Monoclinic TiSnS4 from first principles

The starting structure is that of SnO2 (Pa-3), with half of the Sn replaced by Ti and O replaced by S in one ordered arrangement.

The geometry is from r2SCAN (our DFT code, 500 eV cutoff) under symmetry constraints. Single-point runs followed with OFR2 (VASP). Values from PBEsol (our DFT code) and the machine-learned potential PET-OMAD-S follow a separate relaxation.

Computing times, on virtual CPUs of a shared AMD EPYC server
Method | k-points | One run
r2SCAN (our DFT code) | 5×5×5 | 57 s on 1 CPU
r2SCAN (VASP) | 5×5×5 | not given
PBEsol (our DFT code) | 5×5×5 | 40 s on 1 CPU
OFR2 (VASP) | 5×5×5 | not given
r2SCAN+SOC (our DFT code) | 5×5×5 | 59 s on 2 CPUs
HSE06 (VASP) | 6×6×6 | not given
HISS (our DFT code) | 5×5×5 | 65 s on 4 CPUs
PET-OMAD-S | n/a | under 1 s on 1 CPU
PBEsol+DMFT (w2dynamics) | 6×6×6 | not given
One run is the wall time to compute the 12-atom cell from scratch, at fixed geometry with those k-points, plus any analysis of its bands, orbitals and charges, which differs between methods. HSE06 (VASP) takes its exact exchange from every second k-point along each axis. DMFT's k-points and times are for primitive cells, which can have fewer atoms, and one run covers its bands and all the iterations of its loop.

The formation energy's elemental references include the S8 molecule. OFR2 is an orbital-free form of r2SCAN, made for metals, which takes the density's Laplacian in place of the kinetic energy density. The density of states is a broadened average over interpolated bands, and can be 20% or more from the value at the Fermi level itself.

Property | r2SCAN | PBEsol | PET-OMAD-S | OFR2
Formation energy (eV/atom) | −0.764 | −0.698 | −0.695 | n/a
Volume per atom (Å³) | 19.40 | 18.93 | 18.91 | n/a
Bulk modulus (GPa) | n/a | 93 | 86 | n/a
Density of states within 0.4 eV of E_F (states/eV per atom) | 0.30 | 0.42 | n/a | 0.36
Shear modulus (GPa) | n/a | 37 | 36 | n/a
Debye temperature from elasticity (K) | n/a | 368 | 364 | n/a
Highest phonon at Γ (cm⁻¹) | n/a | 343 | 344 | n/a

It has no band gap in r2SCAN, and the states at the Fermi level are mainly S p and Ti d. Dynamical mean-field theory (PBEsol+DMFT in w2dynamics; U = 3.7 eV and J = 0.57 eV on Ti d; a static U of 3 eV on S p) describes the paramagnet at 600 K. Such results depend on U and J, and some true Mott insulators stay metals. The paramagnet is a Fermi liquid. It has a mass enhancement of 1.1 and no large unscreened d moment.

At 0 K, PBEsol finds no imaginary vibration at the zone centre.

Monoclinic, P21/c (No. 14), with a = 6.144 Å, b = 6.171 Å, c = 6.141 Å, β = 90.4°
S 4e (0.135, 0.344, 0.154), 4e (0.341, 0.864, 0.133)
Ti 2a (0, 0, 0)
Sn 2d (1/2, 0, 1/2)